Relaxed structures: Mg2Zn3SSe4

Films of Mg2Zn3SSe4 with (11-20) faces were cut to different thicknesses. Each has the bulk's composition, and bare surfaces. Indices refer to the conventional cell of the ordered crystal (R3m). The in-plane lattice was held at the bulk's, and all atoms relaxed.

The (11-20) surface of Mg2Zn3SSe4 (R3m), 4.0 Å film, relaxed in r2SCAN:
20
Lattice="16.7678 -0.0076 0 -0.968 6.9221 0 0 0 15.0067" pbc="T T F"
Se 10.938 0.82 6.172
Se 7.361 4.186 6.395
Se 4.407 0.756 6.493
Se 0.239 5.4 6.456
S 13.921 3.19 6.74
Zn 13.05 1.142 7.137
Zn 2.397 5.651 7.343
Mg 9.434 2.476 7.401
Zn 16.053 3.402 7.355
Mg 5.634 5.818 7.393
Mg 6.118 2.357 7.613
Mg 8.95 5.937 7.606
Zn 2.881 2.19 7.663
Zn 15.568 6.863 7.652
Zn 12.566 4.604 7.869
S 13.437 6.651 8.266
Se 3.923 4.217 8.514
Se 7.845 0.725 8.611
Se 0.723 1.939 8.551
Se 10.454 4.281 8.835

The (11-20) surface of Mg2Zn3SSe4 (R3m), 4.0 Å film, relaxed in PBEsol:
20
Lattice="16.733 0.0009 0 -0.9626 6.8829 0 0 0 15.0067" pbc="T T F"
Se 10.924 0.822 6.158
Se 7.351 4.172 6.38
Se 0.239 5.371 6.448
Se 4.392 0.747 6.481
S 13.894 3.178 6.727
Zn 13.027 1.137 7.142
Zn 2.393 5.61 7.343
Mg 9.418 2.474 7.394
Zn 16.019 3.389 7.353
Mg 5.619 5.799 7.388
Mg 6.1 2.357 7.619
Mg 8.937 5.915 7.612
Zn 2.874 2.169 7.664
Zn 15.538 6.83 7.654
Zn 12.545 4.579 7.865
S 13.412 6.619 8.28
Se 3.911 4.189 8.526
Se 7.833 0.73 8.627
Se 0.72 1.929 8.559
Se 10.443 4.263 8.848

The (11-20) surface of Mg2Zn3SSe4 (R3m), 6.0 Å film, relaxed in r2SCAN:
30
Lattice="16.7678 -0.0076 0 -0.968 6.9221 0 0 0 17.0134" pbc="T T F"
Se 11.088 0.446 6.27
Se 6.951 4.486 6.254
Se 3.813 1.612 6.364
Se -0.083 5.82 6.383
S 13.9 3.079 6.552
Mg 6.24 2.145 6.715
Mg 9.356 5.023 6.68
Zn 2.174 6.325 6.936
Zn 13.299 0.931 6.988
Zn 16.056 3.599 6.962
Se 7.563 0.936 8.507
Mg 10.132 1.304 8.507
Se 0.554 2.25 8.507
Zn 3.028 2.535 8.507
Se 10.614 3.812 8.507
Zn 13.072 4.094 8.507
Se 3.46 4.994 8.507
Mg 6.051 5.358 8.507
S 13.455 6.489 8.507
Zn 15.812 6.737 8.507
Zn 13.299 0.931 10.025
Zn 16.056 3.599 10.052
Zn 2.174 6.325 10.077
Mg 6.24 2.145 10.299
Mg 9.356 5.023 10.333
S 13.9 3.079 10.461
Se 3.813 1.612 10.65
Se -0.083 5.82 10.63
Se 11.088 0.446 10.743
Se 6.951 4.486 10.76

The (11-20) surface of Mg2Zn3SSe4 (R3m), 6.0 Å film, relaxed in PBEsol:
30
Lattice="16.733 0.0009 0 -0.9626 6.8829 0 0 0 17.0134" pbc="T T F"
Se 6.924 4.478 6.236
Se 11.078 0.464 6.254
Se 3.785 1.606 6.363
Se -0.087 5.792 6.386
S 13.872 3.07 6.554
Mg 6.216 2.137 6.736
Mg 9.331 5.007 6.699
Zn 13.275 0.931 7.012
Zn 16.019 3.589 6.987
Zn 2.162 6.288 6.961
Se 7.57 0.932 8.507
Mg 10.142 1.291 8.507
Se 0.561 2.229 8.507
Zn 3.026 2.51 8.507
Se 10.616 3.799 8.507
Zn 13.064 4.074 8.507
Se 3.456 4.955 8.507
Mg 6.05 5.318 8.507
S 13.442 6.45 8.507
Zn 15.788 6.699 8.507
Zn 13.275 0.931 10.002
Zn 16.019 3.589 10.026
Zn 2.162 6.288 10.053
Mg 6.216 2.137 10.278
Mg 9.331 5.007 10.315
S 13.872 3.07 10.459
Se -0.087 5.792 10.627
Se 3.785 1.606 10.65
Se 11.078 0.464 10.759
Se 6.924 4.478 10.777

The (11-20) surface of Mg2Zn3SSe4 (R3m), 6.0 Å film, relaxed in HSE06:
30
Lattice="16.8325 -0.0089 0 -0.9723 6.9527 0 0 0 17.0134" pbc="T T F"
Se 11.115 0.437 6.269
Se 6.976 4.506 6.256
Se 3.843 1.628 6.356
Se -0.079 5.85 6.373
S 13.951 3.087 6.543
Mg 6.268 2.162 6.721
Mg 9.381 5.045 6.691
Zn 16.125 3.607 6.929
Zn 2.198 6.352 6.906
Zn 13.349 0.923 6.96
Se 7.589 0.939 8.507
Mg 10.163 1.303 8.507
Se 0.555 2.268 8.507
Zn 3.042 2.557 8.507
Se 10.642 3.817 8.507
Zn 13.113 4.108 8.507
Se 3.48 5.028 8.507
Mg 6.075 5.385 8.507
S 13.499 6.518 8.507
Zn 15.871 6.771 8.507
Zn 13.349 0.923 10.054
Zn 16.125 3.607 10.084
Zn 2.198 6.352 10.107
Mg 6.268 2.162 10.292
Mg 9.381 5.045 10.323
S 13.951 3.087 10.47
Se -0.079 5.85 10.64
Se 11.115 0.437 10.744
Se 3.843 1.628 10.657
Se 6.976 4.506 10.758

The (11-20) surface of Mg2Zn3SSe4 (R3m), 8.0 Å film, relaxed in r2SCAN:
40
Lattice="16.7678 -0.0076 0 -0.968 6.9221 0 0 0 19.0201" pbc="T T F"
Se 11.118 0.451 6.19
Se 6.966 4.489 6.153
Se 3.769 1.609 6.328
Se -0.081 5.801 6.351
S 13.9 3.074 6.616
Mg 9.335 5.073 6.733
Mg 6.163 2.214 6.788
Zn 2.134 6.351 7.03
Zn 13.262 0.941 7.097
Zn 16.034 3.631 7.087
Mg 10.055 1.373 8.306
Mg 6 5.424 8.305
Zn 2.951 2.594 8.385
Zn 15.768 6.786 8.372
Se 7.509 0.983 8.522
Se 10.587 3.851 8.545
Zn 13.037 4.144 8.469
Se 3.443 5.024 8.549
Se 0.51 2.275 8.602
S 13.436 6.513 8.568
Se 0.026 5.736 10.418
Se 11.071 0.39 10.475
Se 3.927 1.563 10.471
S 13.92 3.052 10.452
Se 7.025 4.444 10.498
Zn 13.521 0.683 10.551
Zn 16.252 3.325 10.648
Zn 2.467 6.055 10.635
Mg 6.484 1.963 10.715
Mg 9.571 4.834 10.714
Zn 16.518 0.17 11.933
Zn 12.778 4.402 11.923
Zn 2.618 2.89 11.99
Mg 5.679 5.675 12.232
Mg 9.819 1.612 12.287
S 13.416 6.535 12.404
Se 0.403 2.34 12.669
Se 3.285 5.07 12.692
Se 10.634 3.912 12.831
Se 7.45 1.028 12.867

The (11-20) surface of Mg2Zn3SSe4 (R3m), 8.0 Å film, relaxed in PBEsol:
40
Lattice="16.733 0.0009 0 -0.9626 6.8829 0 0 0 19.0201" pbc="T T F"
Se 6.944 4.476 6.133
Se 11.111 0.464 6.171
Se 3.74 1.6 6.332
Se -0.083 5.768 6.359
S 13.871 3.063 6.627
Mg 6.13 2.216 6.834
Mg 9.306 5.062 6.774
Zn 13.234 0.939 7.125
Zn 15.996 3.62 7.117
Zn 2.121 6.313 7.062
Mg 10.051 1.372 8.291
Mg 5.989 5.396 8.292
Zn 2.942 2.571 8.391
Zn 15.741 6.75 8.377
Se 7.508 0.983 8.543
Zn 13.028 4.125 8.482
Se 0.513 2.255 8.615
Se 10.59 3.841 8.565
Se 3.435 4.987 8.562
S 13.422 6.478 8.576
S 13.903 3.036 10.444
Se 0.032 5.697 10.405
Se 11.072 0.399 10.456
Zn 13.51 0.683 10.538
Se 3.916 1.546 10.458
Se 7.027 4.425 10.477
Zn 16.222 3.308 10.643
Zn 2.461 6.013 10.629
Mg 6.471 1.955 10.728
Mg 9.569 4.813 10.729
Zn 16.477 0.178 11.903
Zn 12.752 4.381 11.895
Zn 2.602 2.872 11.958
Mg 9.788 1.621 12.246
Mg 5.649 5.658 12.186
S 13.39 6.505 12.393
Se 0.398 2.326 12.661
Se 3.258 5.041 12.688
Se 10.63 3.905 12.849
Se 7.426 1.035 12.887

The (11-20) surface of Mg2Zn3SSe4 (R3m), 8.0 Å film, relaxed in HSE06:
40
Lattice="16.8325 -0.0089 0 -0.9723 6.9527 0 0 0 19.0201" pbc="T T F"
Se 11.142 0.443 6.187
Se 6.991 4.507 6.154
Se 3.804 1.622 6.313
Se -0.075 5.83 6.334
S 13.951 3.083 6.596
Mg 9.358 5.097 6.747
Mg 6.195 2.229 6.795
Zn 2.16 6.377 7
Zn 13.31 0.935 7.071
Zn 16.104 3.639 7.051
Mg 10.085 1.374 8.304
Mg 6.024 5.45 8.303
Zn 2.967 2.614 8.373
Zn 15.827 6.821 8.361
Se 7.537 0.983 8.525
Se 10.616 3.858 8.546
Zn 13.078 4.159 8.454
Se 3.465 5.055 8.547
Se 0.513 2.291 8.597
S 13.482 6.542 8.565
Se 0.027 5.768 10.423
Se 11.103 0.381 10.474
Se 3.951 1.578 10.473
S 13.968 3.065 10.455
Se 7.051 4.459 10.495
Zn 13.564 0.683 10.566
Zn 2.481 6.091 10.647
Mg 6.51 1.973 10.717
Zn 16.313 3.344 10.659
Mg 9.599 4.85 10.717
Zn 12.824 4.412 11.949
Zn 16.59 0.163 11.969
Zn 2.646 2.901 12.02
Mg 5.708 5.706 12.225
Mg 9.844 1.62 12.273
S 13.465 6.559 12.424
Se 0.411 2.354 12.686
Se 3.318 5.099 12.707
Se 10.656 3.92 12.833
Se 7.477 1.031 12.866
